BaInZn2Ge (Imm2)

BaInZn2Ge was derived from BaInGa2Ge (Imm2) by replacing Ga by Zn.

We optimised the atoms and lattice with plane-wave r2SCAN in our DFT code, keeping the symmetry. For comparison we relaxed it with PBEsol (our DFT code).

Computing times, on virtual CPUs of a shared Intel Xeon server
Method | k-points | One run
r2SCAN (our DFT code) | 8×8×8 | 2 min on 1 CPU
PBEsol (our DFT code) | 8×8×8 | 1.9 min on 1 CPU
OFR2 (VASP) | 8×8×8 | not given
r2SCAN+D3(BJ) (VASP) | 8×8×8 | not given
HSEsol (our DFT code) | 7×7×7 | 2.1 min on 4 CPUs
HSE06 (our DFT code) | 7×7×7 | 2 min on 4 CPUs
One run is the wall time to compute the 5-atom cell from scratch, at fixed geometry with those k-points, plus any analysis of its bands, orbitals and charges, which differs between methods.

The plasma energy is the unscreened one, from the bands' slopes on the Fermi surface, which was sampled on a fine grid of its own, and not on the k-mesh. It is not the plasmon's energy, which is shifted by transitions between bands. Among metals that have been measured, Drude fits to optical data mostly come within 10% of such values for simple and noble metals. They are up to about 40% lower for transition metals and their compounds, and lower still for strongly correlated ones. The mean over directions is a root mean square. The resistivity is only the part that phonons cause in a perfect, ordered crystal, by the Boltzmann equation with harmonic phonons and no thermal expansion. In tests, half of 74 compounds measured 1.1 to 2 times r2SCAN's value, or 1.2 to 2.1 times PBEsol's, in part from their defects. A quarter measured more, carbides often several times as much, and a few about a third less than was computed. The mean over directions is the inverse of the mean conductivity, and is near a polycrystal's value.

The crystal is orthorhombic (Imm2). Its primitive cell in POSCAR format:
BaInZn2Ge
1.0
-4.4783 0 0
0 4.6017 0
2.2392 -2.3008 -5.7006
Zn Ge In Ba
2 1 1 1
Direct
0.6264 0.6264 0.2529
0.2553 0.7553 0.5106
0.3999 0.3999 0.7997
0.754 0.254 0.5081
0.0067 0.0067 0.0134

Formation energy (eV/atom): r2SCAN gives −0.404, PBEsol gives −0.362
Volume per atom (Å³): r2SCAN gives 23.50, PBEsol gives 22.66
Resistivity from phonons at 300 K (mean over directions), in μΩ cm: r2SCAN gives 28.3, PBEsol gives 26.6
Drude plasma energy (mean over directions), in eV: r2SCAN gives 3.87, PBEsol gives 3.94

It has no band gap in r2SCAN. It has none in HSEsol or HSE06 either.

At 0 K, r2SCAN finds no imaginary vibration in a supercell of 135 atoms.